Relaxed structures: CuPSe2

In CuPSe2, every P atom was replaced by As, Sb or Bi. Each began in the structure of CuPSe2, and the atoms and the lattice relaxed within its symmetry.

CuAsSe2 (R3m), unstable to distortion according to a learned potential, relaxed in PBE (Quantum ESPRESSO):
{"group": "R3m", "cell": {"a": 4.39, "c": 17.6}, "sites": [["As", "3a", 0, 0, 0.0049], ["Cu", "3a", 0, 0, 0.5073], ["Se", "3a", 0, 0, 0.3687], ["Se", "3a", 0, 0, 0.8682]]}

CuSbSe2 (R3m), unstable to distortion according to a learned potential, relaxed in PBE (Quantum ESPRESSO) (doubtful):
{"group": "R3m", "cell": {"a": 4.121, "c": 21.652}, "sites": [["Cu", "3a", 0, 0, 0.5096], ["Sb", "3a", 0, 0, 0.9871], ["Se", "3a", 0, 0, 0.3944], ["Se", "3a", 0, 0, 0.8579]]}

CuAsSe2 (R3m), held on the lattice of CuPSe2, relaxed in PBE (Quantum ESPRESSO):
{"group": "R3m", "cell": {"a": 4.257, "c": 17.177}, "sites": [["As", "3a", 0, 0, 0.0054], ["Cu", "3a", 0, 0, 0.5095], ["Se", "3a", 0, 0, 0.3681], ["Se", "3a", 0, 0, 0.866]]}
